Relaxed structures: SnO2

One point defect at a time was put into SnO2: O vacancy; Li interstitial; F interstitial. The perfect cell has 24 atoms. Its lattice was held, and the atoms relaxed.

A neutral Li interstitial in SnO2 (P42/mnm), 24-atom cell, relaxed in PBEsol:
{"group": "I-4", "cell": {"a": 6.745, "c": 12.848}, "sites": [["Li", "2a", 0, 0, 0], ["O", "8g", 0.0476, 0.2508, 0.3107], ["O", "8g", 0.0525, 0.245, 0.0589], ["O", "8g", 0.059, 0.245, 0.5638], ["O", "8g", 0.0612, 0.2508, 0.8135], ["Sn", "8g", 0.2353, 0.2409, 0.4346], ["Sn", "8g", 0.2431, 0.7553, 0.8126]]}
